Crystal record: Nb2BGe (P63/mmc)

The starting structure is a calculated one from the Open Quantum Materials Database.

How was it computed?
Structure relaxed by r2SCAN in a DFT program. Relaxed separately: the hybrid HSE06 and PBEsol.

Computing times, on virtual CPUs of a shared AMD EPYC server
Method | k-points | One run
r2SCAN | 13×13×3 | 35 s on 1 CPU
PBEsol | 13×13×3 | 18 s on 1 CPU
r2SCAN+SOC | 13×13×3 | 81 s on 4 CPUs
HSE06 | 11×11×3 | 45 s on 6 CPUs
PBEsol+DMFT (w2dynamics) | 16×16×4 | not given
One run is the wall time to compute the 8-atom cell from scratch, at fixed geometry with those k-points, plus any analysis of its bands, orbitals and charges, which differs between methods. DMFT's k-points and times are for primitive cells, which can have fewer atoms, and one run covers its bands and all the iterations of its loop.

The resistivity is only the part that phonons cause in a perfect, ordered crystal, by the Boltzmann equation with harmonic phonons and no thermal expansion. In tests, half of 74 compounds measured 1.1 to 2 times r2SCAN's value, or 1.2 to 2.1 times PBEsol's, in part from their defects. A quarter measured more, carbides often several times as much, and a few about a third less than was computed. The mean over directions is the inverse of the mean conductivity, and is near a polycrystal's value. HSE06 tends to make a metal's bands too wide and its moments too large, so a GGA is often nearer to measurement.

Where are the atoms?
The crystal is hexagonal (P63/mmc). Its primitive cell in extended XYZ format, in Å:
8
Lattice="3.3002 0 0 -1.6501 2.858 0 0 0 12.6493" pbc="T T T"
B 0 0 0
B 0 0 6.325
Ge 0 1.905 3.162
Ge 1.65 0.953 9.487
Nb 0 1.905 7.566
Nb 1.65 0.953 5.083
Nb 1.65 0.953 1.242
Nb 0 1.905 11.407

What does the calculation predict?
Method | Formation energy (eV/atom) | Volume per atom (Å³) | Resistivity from phonons at 300 K (mean over directions), in μΩ cm | Bulk modulus (GPa)
r2SCAN | −0.579 | 14.91 | 23.1 | n/a
HSE06 | −0.640 | 14.70 | n/a | n/a
PBEsol | −0.580 | 14.60 | 21.7 | 193

It has no band gap in r2SCAN, and the states at the Fermi level are mainly Nb d. It has none in HSE06 either. Dynamical mean-field theory (PBEsol+DMFT in w2dynamics; U = 3 eV and J = 0.48 eV on Nb d) describes the paramagnet at 600 K. Such results depend on U and J. The paramagnet is a Fermi liquid. It has a mass enhancement of 1.1 and no large unscreened d moment.

What is known of its stability?
At 0 K, r2SCAN finds no imaginary vibration in a supercell of 400 atoms.